Relaxed structures: VNbN2

Films of VNbN2 with (110) faces were cut to different thicknesses. Each has the bulk's composition, and bare surfaces. Indices refer to the conventional cell of the ordered crystal (Cmc21). On the hexagonal axes of the simpler crystal in which Nb and V aren't told apart, (110) is of the type {11-22}. The in-plane lattice was held at the bulk's, and all atoms relaxed.

VNbN2 (Cmc21), relaxed in PBEsol:
{"group": "Cmc2_1", "cell": {"a": 5.489, "b": 5.675, "c": 4.921}, "sites": [["N", "8b", 0.2458, 0.3776, 0.6673], ["Nb", "4a", 0, 0.1284, 0.5003], ["V", "4a", 0, 0.3769, 0.9984]]}

The (110) surface of VNbN2 (Cmc21), 3.9 Å film, relaxed in PBEsol:
8
Lattice="3.9476 0 0 0 4.9209 0 0 0 15.9328" pbc="T T F"
Nb 0.445 2.461 6.553
N 2.348 3.249 6.584
V 1.615 4.913 7.515
N 3.555 0.858 7.573
V 2.464 2.453 8.418
N 0.524 3.319 8.36
N 1.731 0.789 9.349
Nb 3.634 0.001 9.38

The (110) surface of VNbN2 (Cmc21), 7.9 Å film, relaxed in PBEsol:
16
Lattice="3.9476 0 0 0 4.9209 0 0 0 19.8782" pbc="T T F"
Nb 0.472 2.463 6.539
N 2.329 3.285 6.574
V 1.585 0.001 7.498
N 3.501 0.866 7.516
V 2.515 2.441 8.446
N 0.561 3.258 8.433
Nb 3.564 0.002 9.414
N 1.612 0.806 9.413
Nb 0.646 2.462 10.464
N 2.599 3.266 10.465
N 3.65 0.797 11.445
V 1.695 4.902 11.432
V 2.626 2.462 12.381
N 0.709 3.327 12.362
Nb 3.739 0.003 13.339
N 1.881 0.824 13.304

The (110) surface of VNbN2 (Cmc21), 11.8 Å film, relaxed in PBEsol:
24
Lattice="3.9476 0 0 0 4.9209 0 0 0 23.8237" pbc="T T F"
Nb 0.471 2.464 6.537
N 2.328 3.288 6.575
V 1.582 0.004 7.495
N 3.496 0.868 7.517
V 2.515 2.444 8.44
N 0.558 3.257 8.433
Nb 3.562 0.004 9.42
N 1.602 0.809 9.419
Nb 0.654 2.458 10.45
N 2.599 3.28 10.465
N 3.609 0.82 11.423
V 1.67 4.909 11.423
V 2.671 2.449 12.401
N 0.733 3.281 12.401
N 1.743 0.819 13.359
Nb 3.688 4.918 13.374
Nb 0.779 2.465 14.404
N 2.74 3.27 14.405
N 3.784 0.797 15.39
V 1.827 4.905 15.383
V 2.76 2.464 16.328
N 0.846 3.328 16.306
N 2.013 0.827 17.249
Nb 3.87 0.004 17.287
